Crystal record: NbV3Ni2B (Fd-3m)

The starting structure is that of Nb4Ni2C (Fd-3m), with the Nb on one of its sites replaced by V, and C replaced by B.

VASP relaxed the atoms and the lattice in PBE, with PBE PAW potentials (B, V_pv, Ni_pv, Nb_pv), a 520 eV cutoff, Gaussian smearing of 0.1 eV and 4×4×4 k-points along the computed cell's own vectors. The spins are collinear and spin–orbit coupling is left out, so no moment has an orbital part. An atom's moment is the part within a sphere round it, so the atoms' moments needn't add up to the cell's. In a test, a search of spin orders like the one below ended with antiparallel spins for three in four known antiferromagnets, and with parallel ones for seven in eight ferromagnets.

Computing times, on virtual CPUs of a shared server
Method | k-points | Work | Runs | Total CPU time
PBE (VASP) | 4×4×4 | 1 cell of 28 atoms, relaxed | 4 | 9.4 h
A total includes any relaxation, mostly from another method's geometry, and further runs for band edges, spin states, other properties or references, whose cells and meshes can differ.

The PBE formation energy is against the pure elements, each relaxed by the same method, and has no fitted corrections. In a test on known compounds, such values lay typically 0.05 eV per atom from measured enthalpies, and over 0.18 in one case of ten. It doesn't show whether the crystal is stable against other compounds.

The crystal is cubic (Fd-3m). Its 28-atom cell in fractional coordinates:
a, b, c = 7.975, 7.975, 7.975 Å; α, β, γ = 60°, 60°, 60°
B 0.125 0.625 0.125
B 0.625 0.125 0.125
B 0.125 0.125 0.625
B 0.125 0.125 0.125
V 0.4321 0.0679 0.0679
V 0.0679 0.4321 0.4321
V 0.0679 0.4321 0.0679
V 0.0679 0.0679 0.4321
V 0.4321 0.0679 0.4321
V 0.4321 0.4321 0.0679
V 0.1821 0.8179 0.1821
V 0.8179 0.1821 0.8179
V 0.8179 0.1821 0.1821
V 0.1821 0.1821 0.8179
V 0.1821 0.8179 0.8179
V 0.8179 0.8179 0.1821
Ni 0.8387 0.8387 0.8387
Ni 0.8387 0.8387 0.484
Ni 0.484 0.8387 0.8387
Ni 0.8387 0.484 0.8387
Ni 0.4113 0.4113 0.4113
Ni 0.4113 0.4113 0.766
Ni 0.4113 0.766 0.4113
Ni 0.766 0.4113 0.4113
Nb 0.625 0.625 0.625
Nb 0.625 0.625 0.125
Nb 0.125 0.625 0.625
Nb 0.625 0.125 0.625

Spin moments in μB, in the same order of atoms:
PBE: −0.03 −0.03 −0.03 −0.03 0.43 0.43 0.43 0.43 0.43 0.43 0.43 0.43 0.43 0.43 0.43 0.43 0.22 0.22 0.22 0.22 0.22 0.22 0.22 0.22 0.09 0.09 0.09 0.09

Net spin moment of the 28-atom cell: PBE gives 7.91 μB
Formation energy: PBE gives −0.128 eV/atom
Volume: PBE gives 12.81 Å³ per atom

In PBE the state given has parallel spins, and no gap or one of under 0.1 eV. Its spins started with sizes of 2.5 μB on V and 1.5 μB on Ni. The crystal was first relaxed from a start with parallel spins, and two other patterns of signs were then tried at that geometry. The first state is the one given. The nearest other had antiparallel spins that don't cancel, with a net moment of 6.58 μB for this cell, and lay 2 meV per atom of V above it. So small a difference leaves the true order open. The relaxation kept the symmetry of the atoms and their starting spins. Any distortions of under 0.02 Å were then averaged out.